Relaxed structures: NaLaTi2O6

Films of NaLaTi2O6 with (100) faces were cut to different thicknesses. Each has the bulk's composition, and bare surfaces. The in-plane lattice was held at the bulk's, and all atoms relaxed.

The (100) surface of NaLaTi2O6 (I-42m), 5.5 Å film, relaxed in PBE (VASP):
20
Lattice="5.4672 0 0 0 7.8708 0 0 0 17.9556" pbc="T T F"
O 1.382 1.969 6.709
O 4.085 5.902 6.709
Na 2.734 0 7.259
La 2.734 3.935 7.277
O 0 3.935 7.891
Ti 0.191 1.957 8.027
Ti 5.276 5.914 8.027
O 3.704 1.94 8.203
O 1.763 5.931 8.203
O 0 0 8.282
O 2.734 3.935 9.674
O 0.971 1.996 9.753
O 4.497 5.875 9.753
Ti 2.925 1.979 9.929
Ti 2.543 5.892 9.929
O 2.734 0 10.064
La 0 0 10.679
Na 0 3.935 10.697
O 4.116 1.966 11.246
O 1.351 5.905 11.246

The (100) surface of NaLaTi2O6 (I-42m), 8.2 Å film, relaxed in PBE (VASP):
30
Lattice="5.4672 0 0 0 7.8708 0 0 0 20.6904" pbc="T T F"
O 1.638 2.045 6.625
O 3.829 5.826 6.625
Na 2.734 0 7.457
O 0 3.935 7.547
La 2.734 3.935 7.632
O 0 0 7.7
Ti 0.218 1.944 7.683
Ti 5.25 5.927 7.683
O 3.779 2.004 8.666
O 1.688 5.867 8.666
O 1.061 1.981 9.319
O 4.406 5.89 9.319
La 0 0 10.345
O 2.734 0 10.345
Ti 2.734 1.967 10.345
Na 0 3.935 10.345
O 2.734 3.935 10.345
Ti 2.734 5.904 10.345
O 4.406 1.981 11.372
O 1.061 5.89 11.372
O 1.688 2.004 12.025
O 3.779 5.867 12.025
O 0 0 12.99
Ti 5.25 1.944 13.007
Ti 0.218 5.927 13.007
O 0 3.935 13.143
La 2.734 3.935 13.058
Na 2.734 0 13.233
O 3.829 2.045 14.066
O 1.638 5.826 14.066

The (100) surface of NaLaTi2O6 (I-42m), 10.9 Å film, relaxed in PBE (VASP):
40
Lattice="5.4672 0 0 0 7.8708 0 0 0 23.4252" pbc="T T F"
O 1.671 2.045 6.619
O 3.796 5.826 6.619
Na 2.734 0 7.41
O 0 3.935 7.537
La 2.734 3.935 7.595
O 0 0 7.685
Ti 0.254 1.935 7.693
Ti 5.213 5.935 7.693
O 3.799 1.995 8.647
O 1.668 5.876 8.647
O 1.079 1.969 9.316
O 4.388 5.902 9.316
O 2.734 0 10.338
Ti 2.867 1.966 10.29
O 2.734 3.935 10.327
Ti 2.601 5.905 10.29
La 0 0 10.396
Na 0 3.935 10.392
O 4.366 1.944 11.425
O 1.101 5.927 11.425
O 1.632 1.991 12
O 3.835 5.879 12
Na 2.734 0 13.033
La 2.734 3.935 13.029
O 0 0 13.099
Ti 0.133 1.97 13.135
O 0 3.935 13.087
Ti 5.334 5.901 13.135
O 3.812 1.966 14.109
O 1.655 5.905 14.109
O 1.066 1.94 14.779
O 4.402 5.931 14.779
Ti 2.987 2 15.733
O 2.734 3.935 15.74
Ti 2.48 5.871 15.733
La 0 0 15.83
O 2.734 0 15.889
Na 0 3.935 16.015
O 4.404 1.891 16.807
O 1.063 5.98 16.807
